Relaxed structures: Co2AgZn9

One point defect at a time was put into Co2AgZn9: Ag-on-Co antisite; Co-on-Zn antisite (site 1 of 4). The perfect cell has 48 atoms. Its lattice was held, and the atoms relaxed.

Co2AgZn9 (P4/mmm), relaxed in r2SCAN:
{"group": "P4/mmm", "cell": {"a": 3.755, "c": 11.232}, "sites": [["Ag", "1a", 0, 0, 0], ["Co", "2g", 0, 0, 0.3459], ["Zn", "1c", 0.5, 0.5, 0], ["Zn", "2e", 0, 0.5, 0.5], ["Zn", "2h", 0.5, 0.5, 0.3396], ["Zn", "4i", 0, 0.5, 0.1844]]}

Co2AgZn9 (P4/mmm), relaxed in PBEsol:
{"group": "P4/mmm", "cell": {"a": 3.736, "c": 11.19}, "sites": [["Ag", "1a", 0, 0, 0], ["Co", "2g", 0, 0, 0.3452], ["Zn", "1c", 0.5, 0.5, 0], ["Zn", "2e", 0, 0.5, 0.5], ["Zn", "2h", 0.5, 0.5, 0.3393], ["Zn", "4i", 0, 0.5, 0.1834]]}

Co2AgZn9 (P4/mmm), relaxed in r2SCAN+rVV10:
{"group": "P4/mmm", "cell": {"a": 3.738, "c": 11.179}, "sites": [["Ag", "1a", 0, 0, 0], ["Co", "2g", 0, 0, 0.3457], ["Zn", "1c", 0.5, 0.5, 0], ["Zn", "2e", 0, 0.5, 0.5], ["Zn", "2h", 0.5, 0.5, 0.3394], ["Zn", "4i", 0, 0.5, 0.1839]]}

A neutral Ag-on-Co antisite in Co2AgZn9 (P4/mmm), 48-atom cell, relaxed in r2SCAN:
{"group": "I4mm", "cell": {"a": 7.51, "c": 22.464}, "sites": [["Ag", "2a", 0, 0, 0.0027], ["Ag", "2a", 0, 0, 0.1706], ["Ag", "2a", 0, 0, 0.4988], ["Ag", "4b", 0, 0.5, 0.496], ["Co", "2a", 0, 0, 0.3271], ["Co", "2a", 0, 0, 0.6729], ["Co", "2a", 0, 0, 0.8283], ["Co", "4b", 0, 0.5, 0.1727], ["Co", "4b", 0, 0.5, 0.3304], ["Zn", "8c", 0.2426, 0.2426, 0.6695], ["Zn", "8c", 0.2491, 0.2491, 0.831], ["Zn", "8c", 0.25, 0.25, 0.5001], ["Zn", "8d", 0, 0.2476, 0.5908], ["Zn", "8d", 0, 0.2478, 0.9085], ["Zn", "8d", 0, 0.2481, 0.4078], ["Zn", "8d", 0, 0.2493, 0.7511], ["Zn", "8d", 0, 0.2581, 0.2528], ["Zn", "8d", 0, 0.2638, 0.0888]]}

A neutral Ag-on-Co antisite in Co2AgZn9 (P4/mmm), 48-atom cell, relaxed in PBEsol:
{"group": "I4mm", "cell": {"a": 7.471, "c": 22.38}, "sites": [["Ag", "2a", 0, 0, 0.0023], ["Ag", "2a", 0, 0, 0.1705], ["Ag", "2a", 0, 0, 0.4989], ["Ag", "4b", 0, 0.5, 0.4962], ["Co", "2a", 0, 0, 0.3275], ["Co", "2a", 0, 0, 0.6728], ["Co", "2a", 0, 0, 0.8285], ["Co", "4b", 0, 0.5, 0.1723], ["Co", "4b", 0, 0.5, 0.3305], ["Zn", "8c", 0.243, 0.243, 0.6694], ["Zn", "8c", 0.2492, 0.2492, 0.8311], ["Zn", "8c", 0.25, 0.25, 0.5], ["Zn", "8d", 0, 0.2478, 0.909], ["Zn", "8d", 0, 0.2478, 0.5904], ["Zn", "8d", 0, 0.2482, 0.4083], ["Zn", "8d", 0, 0.2495, 0.751], ["Zn", "8d", 0, 0.2578, 0.2527], ["Zn", "8d", 0, 0.2628, 0.0884]]}

A neutral Ag-on-Co antisite in Co2AgZn9 (P4/mmm), 48-atom cell, relaxed in r2SCAN+rVV10:
{"group": "I4mm", "cell": {"a": 7.476, "c": 22.358}, "sites": [["Ag", "2a", 0, 0, 0.0024], ["Ag", "2a", 0, 0, 0.1705], ["Ag", "2a", 0, 0, 0.4989], ["Ag", "4b", 0, 0.5, 0.4962], ["Co", "2a", 0, 0, 0.3273], ["Co", "2a", 0, 0, 0.6728], ["Co", "2a", 0, 0, 0.8284], ["Co", "4b", 0, 0.5, 0.1726], ["Co", "4b", 0, 0.5, 0.3304], ["Zn", "8c", 0.2428, 0.2428, 0.6694], ["Zn", "8c", 0.2492, 0.2492, 0.8311], ["Zn", "8c", 0.25, 0.25, 0.5], ["Zn", "8d", 0, 0.2478, 0.5906], ["Zn", "8d", 0, 0.2478, 0.9088], ["Zn", "8d", 0, 0.2482, 0.4081], ["Zn", "8d", 0, 0.2493, 0.751], ["Zn", "8d", 0, 0.258, 0.2528], ["Zn", "8d", 0, 0.2632, 0.0886]]}

A neutral Co-on-Zn antisite (site 1 of 4) in Co2AgZn9 (P4/mmm), 48-atom cell, spin-polarized, relaxed in r2SCAN:
{"group": "I4/mmm", "cell": {"a": 7.51, "c": 22.464}, "sites": [["Ag", "8h", 0.2473, 0.2473, 0], ["Co", "2b", 0, 0, 0.5], ["Co", "16m", 0.2496, 0.2496, 0.1716], ["Zn", "2a", 0, 0, 0], ["Zn", "4c", 0, 0.5, 0], ["Zn", "4e", 0, 0, 0.1696], ["Zn", "4e", 0, 0, 0.3317], ["Zn", "8g", 0, 0.5, 0.1677], ["Zn", "16n", 0, 0.2468, 0.4126], ["Zn", "16n", 0, 0.2495, 0.0896], ["Zn", "16n", 0, 0.2509, 0.2503]]}

A neutral Co-on-Zn antisite (site 1 of 4) in Co2AgZn9 (P4/mmm), 48-atom cell, spin-polarized, relaxed in PBEsol:
{"group": "I4/mmm", "cell": {"a": 7.471, "c": 22.38}, "sites": [["Ag", "8h", 0.2471, 0.2471, 0], ["Co", "2b", 0, 0, 0.5], ["Co", "16m", 0.2494, 0.2494, 0.327], ["Zn", "2a", 0, 0, 0], ["Zn", "4c", 0, 0.5, 0], ["Zn", "4e", 0, 0, 0.17], ["Zn", "4e", 0, 0, 0.3311], ["Zn", "8g", 0, 0.5, 0.1678], ["Zn", "16n", 0, 0.2443, 0.412], ["Zn", "16n", 0, 0.2503, 0.0922], ["Zn", "16n", 0, 0.2512, 0.2501]]}

A neutral Co-on-Zn antisite (site 1 of 4) in Co2AgZn9 (P4/mmm), 48-atom cell, spin-polarized, relaxed in r2SCAN+rVV10:
{"group": "I4/mmm", "cell": {"a": 7.476, "c": 22.358}, "sites": [["Ag", "8h", 0.2474, 0.2474, 0], ["Co", "2b", 0, 0, 0.5], ["Co", "16m", 0.2497, 0.2497, 0.1715], ["Zn", "2a", 0, 0, 0], ["Zn", "4c", 0, 0.5, 0], ["Zn", "4e", 0, 0, 0.1696], ["Zn", "4e", 0, 0, 0.3317], ["Zn", "8g", 0, 0.5, 0.1677], ["Zn", "16n", 0, 0.2469, 0.4127], ["Zn", "16n", 0, 0.2495, 0.0896], ["Zn", "16n", 0, 0.2508, 0.2503]]}
